Relaxed structures: Cs2SiF6

Hydrostatic pressure was applied to Cs2SiF6. The atoms and the lattice relaxed at each pressure.

Cs2SiF6 (Fm-3m), at 2.5 GPa, relaxed in PBEsol (GPAW):
{"group": "Fm-3m", "cell": {"a": 8.556}, "sites": [["Cs", "8c", 0.25, 0.25, 0.25], ["F", "24e", 0, 0, 0.2005], ["Si", "4a", 0, 0, 0]]}

Cs2SiF6 (Fm-3m), at 2.5 GPa, relaxed in r2SCAN (VASP):
{"group": "Fm-3m", "cell": {"a": 8.596}, "sites": [["Cs", "8c", 0.25, 0.25, 0.25], ["F", "24e", 0, 0, 0.1978], ["Si", "4a", 0, 0, 0]]}

Cs2SiF6 (Fm-3m), at 5 GPa, relaxed in PBEsol (GPAW):
{"group": "Fm-3m", "cell": {"a": 8.371}, "sites": [["Cs", "8c", 0.25, 0.25, 0.25], ["F", "24e", 0, 0, 0.2046], ["Si", "4a", 0, 0, 0]]}

Cs2SiF6 (Fm-3m), at 5 GPa, relaxed in r2SCAN (VASP):
{"group": "Fm-3m", "cell": {"a": 8.419}, "sites": [["Cs", "8c", 0.25, 0.25, 0.25], ["F", "24e", 0, 0, 0.2016], ["Si", "4a", 0, 0, 0]]}

Cs2SiF6 (Fm-3m), at 10 GPa, relaxed in PBEsol (GPAW):
{"group": "Fm-3m", "cell": {"a": 8.123}, "sites": [["Cs", "8c", 0.25, 0.25, 0.25], ["F", "24e", 0, 0, 0.2102], ["Si", "4a", 0, 0, 0]]}

Cs2SiF6 (Fm-3m), at 10 GPa, relaxed in PBE (Quantum ESPRESSO):
{"group": "Fm-3m", "cell": {"a": 8.239}, "sites": [["Cs", "8c", 0.25, 0.25, 0.25], ["F", "24e", 0, 0, 0.2069], ["Si", "4a", 0, 0, 0]]}

Cs2SiF6 (Fm-3m), at 10 GPa, relaxed in r2SCAN (VASP):
{"group": "Fm-3m", "cell": {"a": 8.176}, "sites": [["Cs", "8c", 0.25, 0.25, 0.25], ["F", "24e", 0, 0, 0.207], ["Si", "4a", 0, 0, 0]]}
